Computed properties of Sn3SiS4Se4 (P2/m)

This crystal was built from Sn3GeS4Se4 (P2/m; itself made from SnSe2 by substitution) by replacing Ge by Si.

r2SCAN+D3(BJ): meta-GGA DFT (VASP), gave the structure
G0W0@r2SCAN: many-body GW (VASP), at the r2SCAN+D3(BJ) geometry
rev-vdW-DF2: plane-wave DFT (VASP), relaxed for itself

Computing times, on virtual CPUs of a shared AMD EPYC server
Method | k-points | One run
r2SCAN+D3(BJ) (VASP) | 5×9×3 | 5.2 min on 4 CPUs
rev-vdW-DF2 (VASP) | 5×9×3 | 2.1 min on 8 CPUs
r2SCAN+rVV10 (VASP) | 5×9×3 | 12 min on 2 CPUs
HSE06+D3(BJ) (VASP) | 3×5×2 | 17 min on 16 CPUs
G0W0@r2SCAN (VASP) | 2×4×1 | 24 min on 16 CPUs
evGW0@r2SCAN (VASP) | 2×4×1 | 20 min on 16 CPUs
One run is the wall time to compute the 12-atom cell from scratch, at fixed geometry with those k-points, plus any analysis of its bands, orbitals and charges, which differs between methods.

The G0W0@r2SCAN k-mesh misses a band edge, which was reached by a step of 0.08 eV along the r2SCAN+D3(BJ) bands. The formation energy's elemental references include the S8 molecule.

The crystal is monoclinic (P2/m). Its primitive cell in extended XYZ format, in Å:
12
Lattice="6.1586 0 0.0339 0 3.6599 0 0.0708 0 12.6189" pbc="T T T"
S 4.79 0 7.502
S 1.44 0 5.151
S 1.306 1.83 1.931
S 4.924 1.83 10.722
Si 0 1.83 0
Se 1.741 1.83 8.386
Se 4.488 1.83 4.267
Se 4.649 0 0.881
Se 1.581 0 11.771
Sn 0.16 0 9.536
Sn 0.035 1.83 6.309
Sn 6.069 0 3.117

Property | r2SCAN+D3(BJ) | G0W0@r2SCAN | rev-vdW-DF2
Band gap (eV) | 0.97 | 1.57 | 0.49
Formation energy (eV/atom) | −0.485 | n/a | −0.411
Volume per atom (Å³) | 23.70 | n/a | 23.74
Harmonic-mean electron mass (m_e) | 0.376 | n/a | 0.341

In r2SCAN+D3(BJ) the gap is indirect; the valence edge is mainly Se p; the conduction edge is mainly Sn s and Se p. The self-consistent evGW0@r2SCAN in the program VASP gives a band gap of 1.62 eV.